Tetragonal CaPbCl4 from first principles

CaPbCl4 was built from BaGeF4 (P4/nmm; itself made from BaSnF4 by substitution) by replacing F by Cl, then replacing Ba by Ca, then replacing Ge by Pb.

How was it computed?
rev-vdW-DF2: plane-wave DFT (VASP), gave the structure
HSE06: hybrid DFT (VASP), at the rev-vdW-DF2 geometry

Computing times, on virtual CPUs of a shared server
Method | k-points | One run
rev-vdW-DF2 (VASP) | 5×5×2 | not given
GLLB-SC (GPAW) | 5×5×2 | 4.9 min on 2 CPUs
revTPSS (VASP) | 5×5×2 | not given
HSE06 (VASP) | 3×3×1 | not given
One run is the wall time to compute the 12-atom cell from scratch, at fixed geometry with those k-points, plus any analysis of its bands, orbitals and charges, which differs between methods.

A machine-learned potential finds that this structure, once disturbed, distorts and gains at least 212 meV per atom. The HSE06 k-mesh misses a band edge, which was reached by a step of 0.37 eV along the rev-vdW-DF2 bands. Spin-orbit coupling is left out of the properties listed below, though the crystal holds Pb.

Where are the atoms?
The crystal is tetragonal (P4/nmm). Its primitive cell in JSON:
{"lattice_angstrom": [[5.4064, 0.0, 0.0], [0.0, 5.4064, 0.0], [0.0, 0.0, 10.8145]], "species": ["Cl", "Cl", "Cl", "Cl", "Cl", "Cl", "Cl", "Cl", "Pb", "Pb", "Ca", "Ca"], "fractional": [[0.0, 0.0, 0.8394], [0.5, 0.5, 0.8394], [0.5, 0.5, 0.1606], [0.0, 0.0, 0.1606], [0.0, 0.0, 0.5], [0.5, 0.5, 0.5], [0.0, 0.5, 0.3353], [0.5, 0.0, 0.6647], [0.0, 0.5, 0.0819], [0.5, 0.0, 0.9181], [0.0, 0.5, 0.5889], [0.5, 0.0, 0.4111]]}

What does the calculation predict?
Property | Method and value
Band gap (eV) | rev-vdW-DF2 gives 3.05, HSE06 gives 4.22
Formation energy (eV/atom) | rev-vdW-DF2 gives −1.728
Volume per atom (Å³) | rev-vdW-DF2 gives 26.34

In rev-vdW-DF2 the gap is indirect; the valence edge is mainly Cl p. GLLB-SC in the program GPAW disagrees on the band gap, giving 5.64 eV.